Computed properties of Cd2Hg2SSeTe2 (Cmm2)

This crystal was derived from Cd4SSeTe2 (P-42m; itself made from Cd2SeTe by substitution) by replacing 50% of the Cd by Hg in an ordered pattern.

Structure relaxed by r2SCAN in our DFT code. Also run on that structure: the hybrid HSE06 (VASP). Relaxed separately: PBEsol (our DFT code).

Computing times, on virtual CPUs of a shared Intel Xeon server
Method | k-points | One run
r2SCAN (our DFT code) | 4×4×4 | 2.1 min on 1 CPU
r2SCAN (VASP) | 4×4×4 | not given
PBEsol (our DFT code) | 4×4×4 | 72 s on 1 CPU
TPSS (VASP) | 4×4×4 | not given
TASK (GPAW) | 4×4×4 | not given
HSE06 (VASP) | 2×2×2 | not given
PBE0 (VASP) | 2×2×2 | not given
One run is the wall time to compute the 8-atom cell from scratch, at fixed geometry with those k-points, plus any analysis of its bands, orbitals and charges, which differs between methods.

Spin-orbit coupling is left out of the properties listed below, though the crystal holds Hg and Te. The formation energy's elemental references include the S8 molecule.

Property | r2SCAN | HSE06 | PBEsol
Band gap (eV) | 0.13 | 0.58 | 0.00
Formation energy (eV/atom) | −0.421 | n/a | −0.307
Volume per atom (Å³) | 31.24 | n/a | 30.39
Bulk modulus (GPa) | n/a | n/a | 48
Shear modulus (GPa) | n/a | n/a | 14

The r2SCAN gap is so narrow that the bands may be crossed or inverted. PBE0 typically makes a semiconductor's gap 0.5 eV too wide. The hybrid PBE0 in the program VASP disagrees on the band gap, giving 1.18 eV.

At 0 K, r2SCAN finds no imaginary vibration at the zone centre. Its r2SCAN energy of mixing from Cd4SSeTe2 and Hg4SSeTe2 in the P-42m structure is +4 meV/atom.

data_Cd2Hg2SSeTe2
_symmetry_space_group_name_H-M 'Cmm2'
_symmetry_Int_Tables_number 35
_cell_length_a 8.928
_cell_length_b 8.946
_cell_length_c 6.257
_cell_angle_alpha 90
_cell_angle_beta 90
_cell_angle_gamma 90
loop_
_atom_site_label
_atom_site_fract_x
_atom_site_fract_y
_atom_site_fract_z
S1 0 0.5 0.9992
Se1 0 0 0.9915
Hg1 0.2528 0 0.2293
Cd1 0 0.2591 0.7747
Te1 0.25 0.25 0.5007